Tetragonal LiGdOS from first principles

The starting structure is that of LiLaOS (P4/nmm), with La replaced by Gd.

VASP relaxed the cell in PBE, with PBE PAW potentials (Li_sv, O, S, Gd), a 520 eV cutoff, Gaussian smearing of 0.02 eV. A copy was also relaxed with the machine-learned potential MACE-MPA-0.

Computing times, on virtual CPUs of a shared server
Method | k-points | One run
PBE (VASP) | 6×6×3 | 8 min on 12 CPUs
MACE-MPA-0 | n/a | under 1 s on 1 CPU
One run is the wall time to compute the 8-atom cell from scratch, at fixed geometry with those k-points, plus any analysis of its bands, orbitals and charges, which differs between methods.

The formation energy's elemental references include the S8 molecule. PBE: Without U the 4f levels lie too near the Fermi level. The spins were started parallel, and another order may lie lower.

Property | Method and value
Band gap (eV) | PBE gives 2.54
Formation energy (eV/atom) | PBE gives −2.434, MACE-MPA-0 gives −2.472
Spin moment per atom (μB) | PBE gives 1.75
Volume per atom (Å³) | PBE gives 16.22, MACE-MPA-0 gives 16.39
Bulk modulus (GPa) | MACE-MPA-0 gives 73

In PBE the valence edge is mainly S p and O p; the conduction edge is mainly Gd f.

At 0 K, MACE-MPA-0 finds no imaginary vibration in a supercell of 32 atoms.

The crystal is tetragonal (P4/nmm). Its primitive cell in extended XYZ format, in Å:
8
Lattice="-3.8795 0 0 0 -3.8795 0 0 0 8.6226" pbc="T T T"
Li -1.94 -1.94 4.311
Li 0 0 4.311
O 0 0 0
O -1.94 -1.94 0
S -1.94 0 5.774
S 0 -1.94 2.849
Gd 0 -1.94 7.447
Gd -1.94 0 1.175

Gd has 4 O at 2.27 Å.